Crystal record: GaAl2PBi2 (P3m1)

This crystal was built from GaAl2PSb2 (P3m1; itself made from AlSb by substitution) by replacing Sb by Bi.

r2SCAN: meta-GGA DFT (our DFT code), gave the structure
PBEsol: plane-wave DFT (our DFT code), relaxed for itself
PET-OMAD-S: machine-learned potential, relaxed for itself

Computing times, on virtual CPUs of a shared AMD EPYC server
Method | k-points | One run
r2SCAN (our DFT code) | 11×11×4 | 72 s on 1 CPU
r2SCAN (VASP) | 11×11×4 | not given
PBEsol (our DFT code) | 11×11×4 | 44 s on 1 CPU
MVS (VASP) | 11×11×4 | not given
MS2 (VASP) | 11×11×4 | not given
HSEsol (VASP) | 6×6×2 | not given
HSE06 (VASP) | 10×10×4 | not given
PET-OMAD-S | n/a | under 1 s on 1 CPU
One run is the wall time to compute the 6-atom cell from scratch, at fixed geometry with those k-points, plus any analysis of its bands, orbitals and charges, which differs between methods. HSE06 (VASP) takes its exact exchange from every second k-point along each axis.

The formation energy's elemental references include orthorhombic P. The density of states is a broadened average over interpolated bands, and can be 20% or more from the value at the Fermi level itself.

Trigonal, P3m1 (No. 156), with a = 4.295 Å, c = 10.548 Å
Al 1a (0, 0, 0.9748), 1c (2/3, 1/3, 0.3326)
P 1a (0, 0, 0.7508)
Ga 1b (1/3, 2/3, 0.6890)
Bi 1c (2/3, 1/3, 0.0735), 1b (1/3, 2/3, 0.4294)

At 0 K, PBEsol finds no imaginary vibration at the zone centre.

Property | r2SCAN | PBEsol | PET-OMAD-S
Formation energy (eV/atom) | −0.075 | 0.028 | 0.030
Volume per atom (Å³) | 28.09 | 27.84 | 27.73
Bulk modulus (GPa) | n/a | 50 | 48
Density of states at E_F (states/eV per atom) | 0.08 | 0.10 | n/a
Shear modulus (GPa) | n/a | 24 | 21
Debye temperature from elasticity (K) | n/a | 226 | 211
Highest phonon at Γ (cm⁻¹) | n/a | 408 | 398

It has no band gap in r2SCAN. It has none in HSE06 either.